Relaxed structures: In7AlAs8

One point defect at a time was put into In7AlAs8: As vacancy (site 7 of 8); As vacancy (site 8 of 8); In vacancy (site 5 of 7). The perfect cell has 48 atoms. Its lattice was held, and the atoms relaxed.

A neutral As vacancy (site 7 of 8) in In7AlAs8 (R3m), 48-atom cell, spin-polarized, relaxed in r2SCAN:
47
Lattice="0 7.4152 0 -6.4217 3.7076 0 -2.1406 1.2359 27.9787" pbc="T T T"
In -6.411 6.173 0.647
In -4.273 2.467 0.684
In -2.132 6.174 0.684
As -6.415 6.176 3.313
As -2.136 6.178 3.338
As -4.278 9.884 3.338
In -2.132 1.238 4.255
In -4.28 4.943 4.256
In -6.419 8.643 4.255
As -2.141 1.24 6.916
As -4.282 4.944 6.917
As -6.425 8.649 6.916
In -4.282 7.417 7.838
In -6.424 11.123 7.838
In -2.143 3.709 7.852
As -6.428 3.711 10.498
As -2.149 3.713 10.518
As -4.287 7.419 10.498
In -6.424 6.181 11.428
In -2.147 6.191 11.432
In -4.295 9.886 11.432
As -6.411 6.173 14.091
As -2.151 6.214 14.094
As -4.316 9.878 14.094
In -2.152 1.286 15.022
In -4.257 4.929 15.013
In -6.471 8.636 15.022
As -2.156 1.306 17.687
As -4.25 4.926 17.675
As -6.49 8.629 17.687
In -6.436 3.717 18.512
In -4.296 7.423 18.512
In -2.167 3.723 18.842
As -4.27 7.412 21.132
As -6.414 11.115 21.132
In -4.037 2.603 21.819
In -2.132 5.902 21.819
In -6.622 6.295 21.849
As -4.236 2.485 24.526
As -2.129 6.134 24.526
As -6.439 6.189 24.546
Al -4.264 4.934 25.254
Al -6.411 8.646 25.25
Al -2.131 8.644 25.25
As -4.283 4.944 27.725
As -2.132 8.63 27.721
As -6.4 8.654 27.721

A neutral As vacancy (site 7 of 8) in In7AlAs8 (R3m), 48-atom cell, spin-polarized, relaxed in PBEsol:
47
Lattice="0 7.3934 0 -6.4029 3.6967 0 -2.1343 1.2322 27.8694" pbc="T T T"
In -6.396 6.157 0.634
In -4.265 2.462 0.679
In -2.13 6.159 0.679
As -6.398 6.158 3.293
As -2.132 6.161 3.324
As -4.267 9.856 3.324
In -2.126 1.236 4.237
In -4.27 4.93 4.239
In -6.402 8.617 4.237
As -2.134 1.237 6.89
As -4.269 4.929 6.891
As -6.407 8.623 6.89
In -2.137 3.698 7.827
In -4.269 7.395 7.809
In -6.405 11.09 7.809
As -6.408 3.7 10.461
As -2.143 3.702 10.486
As -4.274 7.396 10.461
In -6.403 6.161 11.391
In -2.139 6.175 11.395
In -4.283 9.855 11.395
As -6.385 6.151 14.047
As -2.142 6.204 14.05
As -4.31 9.844 14.05
In -2.144 1.292 14.978
In -4.234 4.909 14.963
In -6.46 8.604 14.978
As -2.153 1.328 17.637
As -4.223 4.902 17.617
As -6.495 8.594 17.637
In -6.421 3.709 18.422
In -4.288 7.402 18.422
In -2.17 3.718 18.866
As -4.249 7.388 21.036
As -6.389 11.075 21.036
In -3.998 2.601 21.709
In -2.118 5.859 21.709
In -6.576 6.261 21.765
As -4.225 2.48 24.407
As -2.126 6.116 24.407
As -6.426 6.175 24.446
Al -4.253 4.92 25.137
Al -6.393 8.629 25.132
Al -2.132 8.616 25.132
As -4.277 4.934 27.609
As -6.383 8.633 27.604
As -2.13 8.605 27.604

A neutral As vacancy (site 8 of 8) in In7AlAs8 (R3m), 48-atom cell, spin-polarized, relaxed in r2SCAN:
47
Lattice="0 7.4152 0 -6.4217 3.7076 0 -2.1406 1.2359 27.9787" pbc="T T T"
In -4.145 2.487 0.596
In -6.367 6.054 0.596
In -2.01 6.104 0.693
As -4.212 2.447 3.256
As -6.366 6.131 3.256
As -2.077 6.143 3.323
In -2.084 1.217 4.224
In -4.236 4.904 4.224
In -6.345 8.607 4.202
As -2.117 1.224 6.874
As -4.259 4.929 6.874
As -6.389 8.632 6.86
In -2.116 3.7 7.805
In -4.258 7.402 7.811
In -6.403 11.105 7.805
As -2.151 3.72 10.461
As -4.29 7.42 10.464
As -6.438 11.126 10.461
In -4.295 2.481 11.39
In -6.437 6.187 11.39
In -2.157 6.189 11.414
As -6.466 6.209 14.044
As -4.329 9.91 14.044
As -2.196 6.211 14.075
In -2.186 1.282 14.992
In -4.343 4.96 14.992
In -6.473 8.68 14.987
As -2.214 1.339 17.649
As -4.407 4.955 17.649
As -6.483 8.686 17.643
In -4.315 7.435 18.523
In -2.23 3.83 18.614
In -6.573 11.139 18.614
As -4.311 7.432 21.171
As -2.286 3.981 21.285
As -6.732 11.112 21.285
In -6.56 6.269 21.852
In -4.428 9.961 21.852
In -2.44 6.352 22.827
As -4.203 2.446 24.53
As -6.361 6.124 24.53
Al -2.083 1.232 25.102
Al -4.249 4.896 25.102
Al -5.808 8.297 25.492
As -4.133 4.928 27.589
As -8.475 12.238 27.589
As -6.34 8.604 27.797

A neutral As vacancy (site 8 of 8) in In7AlAs8 (R3m), 48-atom cell, spin-polarized, relaxed in PBEsol (doubtful):
47
Lattice="0 7.3934 0 -6.4029 3.6967 0 -2.1343 1.2322 27.8694" pbc="T T T"
In -4.127 2.487 0.575
In -6.352 6.027 0.575
In -1.999 6.083 0.684
As -4.195 2.441 3.232
As -6.345 6.109 3.232
As -2.069 6.123 3.309
In -2.075 1.214 4.201
In -4.223 4.887 4.201
In -6.322 8.579 4.173
As -2.11 1.22 6.845
As -4.246 4.914 6.845
As -6.368 8.605 6.827
In -2.107 3.69 7.77
In -4.244 7.379 7.778
In -6.383 11.07 7.77
As -2.144 3.71 10.421
As -4.277 7.398 10.425
As -6.42 11.092 10.421
In -4.282 2.474 11.345
In -6.418 6.168 11.345
In -2.15 6.171 11.374
As -6.448 6.192 13.993
As -2.194 6.196 14.03
As -4.318 9.882 13.993
In -2.181 1.282 14.942
In -4.335 4.944 14.942
In -6.456 8.656 14.93
As -2.211 1.345 17.593
As -4.405 4.939 17.593
As -6.465 8.661 17.579
In -4.304 7.414 18.455
In -2.226 3.831 18.557
In -6.565 11.102 18.557
As -4.302 7.413 21.096
As -2.302 3.994 21.224
As -6.744 11.087 21.224
In -6.559 6.27 21.782
In -4.441 9.939 21.782
In -2.457 6.347 22.775
As -4.16 2.448 24.436
As -6.335 6.075 24.436
Al -4.181 4.913 24.962
Al -2.077 8.557 24.962
Al -5.758 8.253 25.399
As -4.111 4.918 27.455
As -8.449 12.192 27.455
As -6.32 8.578 27.701

A neutral In vacancy (site 5 of 7) in In7AlAs8 (R3m), 48-atom cell, relaxed in r2SCAN:
47
Lattice="0 7.4152 0 -6.4217 3.7076 0 -2.1406 1.2359 27.9787" pbc="T T T"
In -4.28 2.473 0.741
In -6.421 6.179 0.741
In -2.141 6.178 0.741
As -4.279 2.473 3.394
As -6.418 6.177 3.394
As -2.141 6.177 3.394
In -2.139 1.235 4.315
In -4.279 4.942 4.33
In -6.42 8.65 4.315
As -2.138 1.234 6.966
As -4.278 4.942 6.984
As -6.419 8.65 6.966
In -2.13 3.702 7.907
In -4.278 7.421 7.907
In -6.426 11.117 7.907
As -2.133 3.703 10.553
As -4.278 7.418 10.553
As -6.423 11.119 10.553
In -4.278 2.483 11.526
In -6.406 6.17 11.526
In -2.149 6.171 11.526
As -4.28 2.734 14.154
As -2.367 6.047 14.154
As -6.2 6.051 14.157
In -2.143 8.649 14.849
In -6.421 8.654 14.849
As -4.286 4.946 17.155
As -6.425 8.654 17.516
As -2.145 8.652 17.516
In -6.336 3.762 18.327
In -2.233 3.761 18.324
In -4.285 7.313 18.327
As -6.416 3.714 21.006
As -2.152 3.714 21.004
As -4.284 7.406 21.006
In -6.426 6.182 21.928
In -2.141 6.181 21.928
In -4.283 9.887 21.928
As -6.426 6.182 24.612
As -2.139 6.182 24.611
As -4.282 9.884 24.611
Al -2.142 1.236 25.327
Al -4.282 4.944 25.321
Al -6.423 8.652 25.327
As -4.281 4.943 27.792
As -6.422 8.652 27.797
As -2.141 8.651 27.797

A neutral In vacancy (site 5 of 7) in In7AlAs8 (R3m), 48-atom cell, relaxed in PBEsol:
47
Lattice="0 7.3934 0 -6.4029 3.6967 0 -2.1343 1.2322 27.8694" pbc="T T T"
In -4.267 2.467 0.739
In -6.402 6.161 0.739
In -2.135 6.159 0.739
As -4.267 2.468 3.389
As -6.399 6.159 3.389
As -2.136 6.158 3.389
In -2.133 1.231 4.313
In -4.267 4.928 4.333
In -6.401 8.625 4.313
As -2.133 1.231 6.959
As -4.267 4.928 6.985
As -6.401 8.625 6.959
In -2.123 3.69 7.91
In -4.267 7.402 7.91
In -6.41 11.084 7.91
As -4.266 7.403 10.55
As -6.409 11.083 10.55
As -2.122 3.69 10.551
In -4.266 2.482 11.532
In -6.382 6.149 11.533
In -2.148 6.15 11.532
As -4.269 2.792 14.156
As -6.122 5.999 14.159
As -2.418 5.997 14.156
In -6.403 8.628 14.775
In -2.136 8.625 14.775
As -4.272 4.931 16.919
As -6.405 8.629 17.433
As -2.138 8.626 17.433
In -6.286 3.769 18.212
In -2.256 3.767 18.211
In -4.273 7.256 18.212
As -6.392 3.705 20.885
As -2.149 3.705 20.884
As -4.271 7.38 20.885
In -6.409 6.164 21.815
In -2.132 6.164 21.814
In -4.27 9.854 21.814
As -6.408 6.164 24.494
As -2.131 6.164 24.493
As -4.27 9.853 24.493
Al -2.136 1.232 25.211
Al -4.269 4.929 25.2
Al -6.404 8.627 25.211
As -4.268 4.928 27.678
As -6.403 8.627 27.686
As -2.135 8.625 27.686
